Relaxed structures: BaPtBiO6

In BaPtBiO6, one O atom in 18 was replaced by N, F or S. All runs used one cell of 27 atoms, in which the atoms and the lattice relaxed.

BaPtBiO6 (P312), relaxed in HSE06:
{"group": "P312", "cell": {"a": 5.412, "c": 5.77}, "sites": [["Ba", "1a", 0, 0, 0], ["Bi", "1d", "1/3", "2/3", 0.5], ["O", "6l", 0.385, 0.0205, 0.6929], ["Pt", "1f", "2/3", "1/3", 0.5]]}

BaPtBiO6 (P312), relaxed in HSE12s:
{"group": "P312", "cell": {"a": 5.378, "c": 5.753}, "sites": [["Ba", "1a", 0, 0, 0], ["Bi", "1d", "1/3", "2/3", 0.5], ["O", "6l", 0.3847, 0.0193, 0.6916], ["Pt", "1f", "2/3", "1/3", 0.5]]}

N substituting for O in BaPtBiO6 (P312), 1 in 18, relaxed in r2SCAN:
27
Lattice="2.7152 4.6858 -5.7531 2.7886 -4.7853 -5.8009 -5.4174 0.0138 -5.7351" pbc="T T T"
O -0.844 -1.88 -13.252
N 2.186 0.139 -13.282
O -0.977 1.587 -13.314
Ba -0.042 -0.125 -11.434
O -1.504 -2.929 -9.859
O 1.017 -1.921 -9.784
O 3.476 0.012 -9.787
O 1.138 1.611 -9.776
O -2.012 0.128 -9.744
O -1.819 2.967 -9.661
Pt -0.037 -3.249 -8.672
Pt 2.791 1.474 -8.665
Bi 0.092 3.058 -8.669
Bi 2.767 -1.666 -8.648
Bi -2.69 -1.544 -8.619
Pt -2.706 1.589 -8.59
O 1.668 -3.102 -7.553
O -0.877 -1.821 -7.563
O 2.078 0.006 -7.539
O -3.41 0.105 -7.495
O -1.067 1.685 -7.498
O 1.893 2.828 -7.528
Ba 0.034 -0.01 -5.758
O -2.091 0.096 -4.057
O 0.968 -1.85 -4.032
O 1.094 1.698 -3.97
Ba -0.003 0.002 -0.007

N substituting for O in BaPtBiO6 (P312), 1 in 18, relaxed in PBEsol:
27
Lattice="2.7225 4.7027 -5.6705 2.787 -4.7849 -5.7076 -5.4219 0.0147 -5.6473" pbc="T T T"
N 2.149 0.157 -13.073
O -0.981 1.586 -13.105
O -0.826 -1.869 -13.041
Ba -0.031 -0.104 -11.259
O -1.501 -2.947 -9.721
O 3.483 0.043 -9.656
O 0.999 -1.896 -9.647
O -2.011 0.146 -9.616
O 1.144 1.615 -9.624
O -1.828 2.978 -9.53
Pt -0.027 -3.244 -8.535
Bi 2.765 -1.655 -8.521
Bi -2.687 -1.545 -8.488
Pt 2.794 1.489 -8.531
Pt -2.706 1.597 -8.467
Bi 0.091 3.086 -8.519
O 1.668 -3.108 -7.423
O -0.865 -1.821 -7.426
O 2.076 0.034 -7.41
O -3.422 0.125 -7.376
O -1.074 1.665 -7.381
O 1.919 2.841 -7.391
Ba 0.031 -0.011 -5.669
O 0.946 -1.849 -3.975
O -2.071 0.111 -4.003
O 1.104 1.696 -3.932
Ba -0.002 0.003 -0.011

N substituting for O in BaPtBiO6 (P312), 1 in 18, relaxed in HSE06:
27
Lattice="2.6775 4.6113 -5.7452 2.8141 -4.7915 -5.8297 -5.3907 0.0278 -5.7385" pbc="T T T"
N 2.163 0.08 -13.359
O -0.952 1.547 -13.33
O -0.85 -1.941 -13.241
Ba 5.471 -0.178 -11.569
Ba -0.075 -0.199 -11.443
O -1.469 -2.9 -9.897
O 1.057 -1.997 -9.796
O 3.486 -0.07 -9.785
O 1.116 1.535 -9.802
O -1.987 0.113 -9.725
O -1.837 2.958 -9.591
Pt -0.016 -3.258 -8.711
Bi -2.66 -1.558 -8.654
Pt 2.777 1.412 -8.677
Bi 0.119 2.955 -8.708
Bi 2.791 -1.688 -8.645
Pt -2.7 1.567 -8.565
O 1.674 -3.137 -7.597
O -0.84 -1.821 -7.633
O 2.063 -0.064 -7.558
O 1.848 2.793 -7.554
O -3.376 0.096 -7.516
O -1.066 1.685 -7.494
Ba 0.072 -0.024 -5.776
O -2.101 0.081 -4.056
O 0.993 -1.821 -4.039
O 1.102 1.672 -3.929

F substituting for O in BaPtBiO6 (P312), 1 in 18, relaxed in r2SCAN:
27
Lattice="2.7226 4.6885 -5.7484 2.7691 -4.7456 -5.7739 -5.4709 0.0116 -5.7511" pbc="T T T"
O -1.102 1.676 -13.258
O -0.89 -1.84 -13.247
F 1.952 0.07 -13.238
Ba -2.677 -4.717 -11.525
Ba -0.099 -0.069 -11.492
O -1.619 -2.985 -9.787
O 0.961 -1.865 -9.782
O 1.146 1.603 -9.814
O -2.017 0.129 -9.732
O 3.489 0.051 -9.739
O -1.813 2.933 -9.724
Pt 0.02 -3.11 -8.675
Bi 0.047 3.017 -8.727
Bi -2.729 -1.571 -8.645
Bi 2.782 -1.622 -8.612
Pt 2.761 1.519 -8.646
Pt -2.731 1.576 -8.603
O -0.878 -1.778 -7.559
O 1.632 -3.056 -7.531
O -3.417 0.093 -7.494
O 2.048 0.056 -7.518
O -1.096 1.72 -7.495
O 1.798 2.882 -7.546
Ba 0.022 0.003 -5.746
O 0.944 -1.814 -4.016
O -2.074 0.09 -3.964
O 1.11 1.679 -3.965

F substituting for O in BaPtBiO6 (P312), 1 in 18, relaxed in PBEsol:
27
Lattice="2.7347 4.7018 -5.6564 2.7761 -4.7535 -5.6794 -5.4811 0.0099 -5.6538" pbc="T T T"
O -0.868 -1.839 -13.017
F 1.955 0.103 -13.009
O -1.103 1.664 -13.027
Ba -2.682 -4.724 -11.333
Ba -0.1 -0.064 -11.298
O 1.163 1.595 -9.665
O -1.612 -3.007 -9.637
O 0.954 -1.866 -9.641
O -2.01 0.141 -9.583
O 3.516 0.069 -9.591
O -1.834 2.938 -9.574
Bi 0.053 3.026 -8.584
Pt 0.024 -3.114 -8.535
Bi -2.734 -1.574 -8.497
Bi 2.793 -1.623 -8.474
Pt 2.774 1.526 -8.505
Pt -2.731 1.579 -8.459
O 1.628 -3.072 -7.397
O -0.856 -1.773 -7.428
O -3.439 0.11 -7.359
O 2.048 0.075 -7.383
O -1.104 1.701 -7.359
O 1.835 2.889 -7.411
Ba 0.029 0.004 -5.649
O 0.931 -1.82 -3.963
O -2.068 0.108 -3.91
O 1.121 1.662 -3.91

F substituting for O in BaPtBiO6 (P312), 1 in 18, relaxed in HSE06:
27
Lattice="2.7369 4.6736 -5.7634 2.7426 -4.6948 -5.7792 -5.4351 -0.0061 -5.7499" pbc="T T T"
O -0.846 -1.784 -13.34
F 1.94 0.091 -13.28
O -1.063 1.687 -13.243
Ba -0.077 -0.055 -11.488
O -1.635 -2.943 -9.801
O 0.958 -1.849 -9.804
O 1.147 1.579 -9.796
O -1.747 2.867 -9.764
O -1.982 0.14 -9.687
O 3.501 0.055 -9.704
Bi 0.086 2.997 -8.752
Pt -0.001 -3.089 -8.691
Bi -2.734 -1.587 -8.639
Bi 2.709 -1.601 -8.625
Pt 2.776 1.512 -8.631
Pt -2.698 1.574 -8.622
O 1.636 -3.034 -7.558
O -0.887 -1.723 -7.605
O 1.802 2.893 -7.576
O 2.075 0.04 -7.5
O -3.336 0.097 -7.498
O -1.088 1.772 -7.508
Ba -5.413 -0.002 -5.76
Ba 0.014 -0.001 -5.752
O 0.939 -1.784 -3.987
O -2.063 0.047 -3.958
O 1.131 1.739 -3.983

S substituting for O in BaPtBiO6 (P312), 1 in 18, relaxed in r2SCAN:
27
Lattice="2.9509 4.7988 -5.9096 2.9563 -4.8113 -5.9165 -5.1957 -0.0016 -5.5684" pbc="T T T"
O -0.228 -1.869 -13.362
O -0.416 1.718 -13.302
S 2.591 0.169 -13.08
Ba -0.032 -0.094 -11.394
O 1.305 -1.873 -9.97
O 3.858 0.112 -9.942
O 1.45 1.615 -9.866
O -1.294 -2.956 -9.784
O -1.969 0.091 -9.794
O -1.462 2.884 -9.783
Bi 3.075 -1.583 -8.869
Pt 3.139 1.542 -8.811
Bi 0.431 3.109 -8.769
Pt 0.35 -3.161 -8.723
Pt -2.37 1.598 -8.595
Bi -2.383 -1.571 -8.523
O 2.06 -3.018 -7.688
O -0.44 -1.653 -7.683
O 2.247 2.886 -7.677
O 2.513 0.053 -7.631
O -0.676 1.634 -7.631
O -3.045 0.135 -7.409
Ba 0.303 0.017 -5.774
Ba -5.133 0.029 -5.594
O 1.164 1.794 -4.072
O 1.007 -1.88 -4.039
O -1.99 0.09 -3.934

S substituting for O in BaPtBiO6 (P312), 1 in 18, relaxed in PBEsol:
27
Lattice="2.9556 4.8103 -5.8139 2.9511 -4.8103 -5.8156 -5.2113 -0.004 -5.4838" pbc="T T T"
O -0.24 -1.846 -13.142
O -0.444 1.712 -13.083
S 2.607 0.185 -12.822
Ba -0.022 -0.085 -11.218
O 1.284 -1.873 -9.827
O 3.852 0.138 -9.807
O -1.956 0.099 -9.651
O 1.45 1.617 -9.72
O -1.299 -2.996 -9.621
O -1.492 2.897 -9.636
Bi 3.068 -1.571 -8.729
Pt 3.131 1.558 -8.674
Pt 0.353 -3.161 -8.571
Bi 0.411 3.121 -8.615
Pt -2.391 1.599 -8.461
Bi -2.394 -1.577 -8.388
O 2.05 -3.021 -7.543
O -0.436 -1.659 -7.539
O 2.492 0.085 -7.501
O -0.701 1.616 -7.496
O 2.259 2.902 -7.545
O -3.081 0.154 -7.286
Ba 0.303 0.017 -5.685
Ba -5.164 0.023 -5.507
O 0.991 -1.878 -3.992
O 1.171 1.781 -4.024
O -1.974 0.106 -3.872

S substituting for O in BaPtBiO6 (P312), 1 in 18, relaxed in HSE06:
27
Lattice="2.9273 4.7399 -5.9294 2.9703 -4.7886 -5.9471 -5.1659 0.0125 -5.5815" pbc="T T T"
O -0.176 -1.943 -13.385
O -0.378 1.662 -13.351
S 2.454 0.143 -13.248
Ba -0.051 -0.123 -11.381
O 1.3 -1.862 -9.987
O 3.853 0.052 -9.957
O -1.294 -2.857 -9.861
O 1.447 1.565 -9.877
O -1.996 0.136 -9.804
O -1.419 2.87 -9.771
Bi 3.057 -1.624 -8.913
Pt 0.313 -3.142 -8.79
Pt 3.154 1.471 -8.826
Bi 0.52 3.075 -8.813
Pt -2.307 1.63 -8.613
Bi -2.379 -1.545 -8.542
O 2.05 -3.053 -7.761
O -0.468 -1.647 -7.731
O 2.549 -0.038 -7.654
O -0.627 1.684 -7.659
O 2.248 2.845 -7.689
O -2.967 0.134 -7.433
Ba 0.347 0.009 -5.8
Ba -5.057 0.066 -5.645
O 1.169 1.803 -4.064
O 1.024 -1.848 -4.017
O -2.019 0.078 -3.965

S substituting for O in BaPtBiO6 (P312), 1 in 18, relaxed in HSE12s:
27
Lattice="2.9134 4.7316 -5.8679 2.9046 -4.7258 -5.8672 -5.1965 -0.0049 -5.5652" pbc="T T T"
O -0.365 -2.028 -13.242
O -0.445 1.664 -13.224
S 2.414 0.21 -13.091
Ba -2.221 -4.653 -11.474
Ba -0.142 -0.091 -11.298
O 1.24 -1.822 -9.946
O -1.365 -2.794 -9.784
O 3.832 0.062 -9.827
O 1.399 1.579 -9.768
O -2.1 0.159 -9.712
O -1.422 2.819 -9.711
Bi 2.964 -1.566 -8.864
Pt 0.256 -3.079 -8.727
Pt 3.099 1.497 -8.714
Bi 0.494 3.092 -8.728
Pt -2.327 1.629 -8.55
Bi -2.452 -1.561 -8.449
O 1.984 -2.992 -7.725
O -0.532 -1.589 -7.691
O 2.49 -0.022 -7.572
O -0.682 1.689 -7.603
O 2.19 2.865 -7.593
O -2.976 0.125 -7.37
Ba 0.286 0.009 -5.732
O -2.026 0.067 -3.957
O 1.194 1.823 -4.042
O 1 -1.811 -3.943
